Relaxed structures: WN

In WN, every W atom was replaced by Al or Ta. Each began in the structure of WN, and the atoms and the lattice relaxed within its symmetry.

WN (P63mc), relaxed in r2SCAN+SOC (our DFT code):
{"group": "P6_3mc", "cell": {"a": 2.897, "c": 6.426}, "sites": [["N", "2b", "1/3", "2/3", 0.3476], ["W", "2b", "1/3", "2/3", 0.0374]]}

AlN (P63mc), relaxed in r2SCAN+SOC (our DFT code):
{"group": "P6_3mc", "cell": {"a": 3.107, "c": 4.979}, "sites": [["Al", "2b", "1/3", "2/3", 0.0017], ["N", "2b", "1/3", "2/3", 0.3833]]}

TaN (P63mc), unstable to distortion according to a learned potential, relaxed in r2SCAN+SOC (our DFT code):
{"group": "P6_3mc", "cell": {"a": 3.133, "c": 6.084}, "sites": [["N", "2b", "1/3", "2/3", 0.3538], ["Ta", "2b", "1/3", "2/3", 0.0312]]}

TaN (P63mc), held on the lattice of WN, relaxed in r2SCAN (our DFT code):
{"group": "P6_3mc", "cell": {"a": 2.899, "c": 6.421}, "sites": [["N", "2b", "1/3", "2/3", 0.3456], ["Ta", "2b", "1/3", "2/3", 0.0394]]}

TaN (P63mc), held on the lattice of WN, relaxed in PBEsol (our DFT code):
{"group": "P6_3mc", "cell": {"a": 2.887, "c": 6.397}, "sites": [["N", "2b", "1/3", "2/3", 0.3459], ["Ta", "2b", "1/3", "2/3", 0.0391]]}

TaN (P63mc), held on the lattice of WN, relaxed in LDA (GPAW):
{"group": "P6_3mc", "cell": {"a": 2.869, "c": 6.33}, "sites": [["N", "2b", "1/3", "2/3", 0.3462], ["Ta", "2b", "1/3", "2/3", 0.0388]]}

TaN (P63mc), held on the lattice of WN, relaxed in r2SCAN+SOC (our DFT code):
{"group": "P6_3mc", "cell": {"a": 2.897, "c": 6.426}, "sites": [["N", "2b", "1/3", "2/3", 0.3456], ["Ta", "2b", "1/3", "2/3", 0.0394]]}
